Computed properties of La3YSc4Pt8 (I4/mmm)

This crystal was modelled from YHfIr2 (P4/mmm) by replacing Ir by Pt, then replacing Hf by Sc, then replacing 75% of the Y by La in an ordered pattern.

How was it computed?
Structure relaxed by r2SCAN in the program VASP. Relaxed separately: PBEsol (VASP) and the machine-learned potential PET-MAD-S 1.6.

Computing times, on virtual CPUs of a shared Intel Xeon server
Method | k-points | One run
r2SCAN (VASP) | 5×5×5 | 3.4 min on 12 CPUs
PBEsol (VASP) | 5×5×5 | 5.6 min on 4 CPUs
PET-MAD-S 1.6 | n/a | under 1 s on 1 CPU
One run is the wall time to compute the 16-atom cell from scratch, at fixed geometry with those k-points, plus any analysis of its bands, orbitals and charges, which differs between methods.

The density of states is a broadened average over interpolated bands, and can be 20% or more from the value at the Fermi level itself.

Where are the atoms?
The crystal is tetragonal (I4/mmm). Its primitive cell in POSCAR format:
La3YSc4Pt8
1.0
0 6.8653 0
-6.8653 0 0
3.4326 3.4326 6.9761
La Y Sc Pt
3 1 4 8
Direct
0 0 0
0 0.5 0
0.5 0 0
0.5 0.5 0
0.7527 0.2473 0.4945
0.75 0.75 0.5
0.25 0.25 0.5
0.2473 0.7527 0.5055
0.1158 0.8842 0.2864
0.1158 0.4022 0.2864
0.5978 0.8842 0.2864
0.5978 0.4022 0.2864
0.8842 0.1158 0.7136
0.8842 0.5978 0.7136
0.4022 0.1158 0.7136
0.4022 0.5978 0.7136

What is known of its stability?
At 0 K, PET-MAD-S 1.6 finds a vibration that is very soft or unstable. Its r2SCAN energy of mixing from YScPt2 and LaScPt2 in the P4/mmm structure is +6 meV/atom.

What does the calculation predict?
Formation energy (eV/atom): r2SCAN gives −1.217, PBEsol gives −1.084, PET-MAD-S 1.6 gives −1.231
Volume per atom (Å³): r2SCAN gives 20.55, PBEsol gives 19.87, PET-MAD-S 1.6 gives 20.39
Bulk modulus (GPa): PET-MAD-S 1.6 gives 101
Density of states within 0.4 eV of E_F (states/eV per atom): r2SCAN gives 0.67, PBEsol gives 0.74

It has no band gap in r2SCAN.